Relaxed structures: Bi4O4SeTe

A uniaxial stress strained Bi4O4SeTe along [001]. Positive strain is tensile. Indices refer to the conventional cell of the ordered crystal (C2/m). On the tetragonal axes of the simpler crystal in which Se and Te aren't told apart, [001] is of the type <100>. The atoms and the rest of the lattice relaxed, so that the only stress is the imposed one.

Bi4O4SeTe (C2/m), -1.5% uniaxial strain along [001], relaxed in PBE (VASP):
{"group": "C2/m", "cell": {"a": 13.268, "b": 4.0, "c": 7.832, "beta": 106.85}, "sites": [["Bi", "4i", 0.148, 0.5, 0.8296], ["Bi", "4i", 0.1523, 0.5, 0.3238], ["O", "4i", 0.2469, 0, 0.8751], ["O", "4i", 0.2493, 0.5, 0.626], ["Se", "2a", 0, 0, 0], ["Te", "2c", 0, 0, 0.5]]}

Bi4O4SeTe (C2/m), +1.5% uniaxial strain along [001], relaxed in PBE (VASP):
{"group": "C2/m", "cell": {"a": 13.199, "b": 3.954, "c": 8.07, "beta": 107.25}, "sites": [["Bi", "4i", 0.1481, 0.5, 0.8313], ["Bi", "4i", 0.1531, 0.5, 0.3248], ["O", "4i", 0.247, 0.5, 0.6247], ["O", "4i", 0.2493, 0, 0.8766], ["Se", "2a", 0, 0, 0], ["Te", "2c", 0, 0, 0.5]]}

Bi4O4SeTe (C2/m), +3% uniaxial strain along [001], relaxed in PBE (VASP):
{"group": "C2/m", "cell": {"a": 13.16, "b": 3.932, "c": 8.19, "beta": 107.38}, "sites": [["Bi", "4i", 0.148, 0.5, 0.8328], ["Bi", "4i", 0.1537, 0.5, 0.3257], ["O", "4i", 0.2458, 0.5, 0.624], ["O", "4i", 0.2497, 0.5, 0.1227], ["Se", "2a", 0, 0, 0], ["Te", "2c", 0, 0, 0.5]]}

Bi4O4SeTe (C2/m), +3% uniaxial strain along [001], other dimensions held, relaxed in PBE (VASP):
{"group": "C2/m", "cell": {"a": 13.273, "b": 3.976, "c": 8.19, "beta": 107.61}, "sites": [["Bi", "4i", 0.1493, 0.5, 0.8313], ["Bi", "4i", 0.1543, 0.5, 0.3248], ["O", "4i", 0.2467, 0.5, 0.6247], ["O", "4i", 0.2498, 0, 0.8767], ["Se", "2a", 0, 0, 0], ["Te", "2c", 0, 0, 0.5]]}
